Relaxed structures: Li8SnO6

In Li8SnO6, every Sn atom was replaced by Ge or Pb. Each began in the structure of Li8SnO6, and the atoms and the lattice relaxed within its symmetry.

Li8GeO6 (R-3), held on the lattice of Li8SnO6, relaxed in PBEsol (VASP):
{"group": "R-3", "cell": {"a": 5.457, "c": 15.275}, "sites": [["Ge", "3a", 0, 0, 0], ["Li", "6c", 0, 0, 0.3437], ["Li", "18f", 0.0208, 0.6453, 0.8841], ["O", "18f", 0.0137, 0.7112, 0.0762]]}
